Computed properties of PdRh2O4 (Fd-3m)

This crystal was derived from CuRh2O4 (I41/amd) by replacing Cu by Pd.

Method
PBEsol: plane-wave DFT (Quantum ESPRESSO), gave the structure
MACE-MPA-0: machine-learned potential, relaxed for itself
LDA: plane-wave DFT (VASP), relaxed for itself

Computing times, on virtual CPUs of a shared server
Method | k-points | One run
PBEsol (Quantum ESPRESSO) | 7×7×7 | 90 s on 8 CPUs
LDA (VASP) | 7×7×7 | not given
r2SCAN (GPAW) | 7×7×7 | not given
MACE-MPA-0 | n/a | under 1 s on 1 CPU
One run is the wall time to compute the 14-atom cell from scratch, at fixed geometry with those k-points, plus any analysis of its bands, orbitals and charges, which differs between methods.

The density of states is a broadened average over interpolated bands, and can be 20% or more from the value at the Fermi level itself. The orbitals' densities at the program's own Fermi level add up to more than the PBEsol density of states. Two such values in three are over 10% too low, and some by half.

Structure
The crystal is cubic (Fd-3m). Its primitive cell in POSCAR format:
PdRh2O4
1.0
3.0679 -3.0679 4.3386
-3.0679 3.0679 4.3386
-3.0679 -3.0679 -4.3386
O Pd Rh
8 2 4
Direct
0.6068 0.3932 0.7864
0.1432 0.8568 0.2864
0.5704 0.8568 0.7136
0.6068 0.8204 0.2136
0.1432 0.8568 0.7136
0.6068 0.3932 0.2136
0.1796 0.3932 0.7864
0.1432 0.4296 0.2864
0.75 0.25 0.5
0 0 0
0.375 0.125 0.75
0.875 0.625 0.25
0.375 0.625 0.75
0.375 0.625 0.25

Properties
Property | PBEsol | MACE-MPA-0 | LDA
Formation energy (eV/atom) | −0.524 | n/a | −0.807
Volume per atom (Å³) | 11.67 | 12.14 | 11.29
Bulk modulus (GPa) | n/a | 165 | n/a
Density of states within 0.4 eV of E_F (states/eV per atom) | 0.85 | n/a | 0.83

It has no band gap in PBEsol, and the states at the Fermi level are mainly Pd d, Rh d and O p. In VASP, PBEsol gives a formation energy of −0.570 eV/atom.

Stability
At 0 K, MACE-MPA-0 finds no imaginary vibration at the zone centre.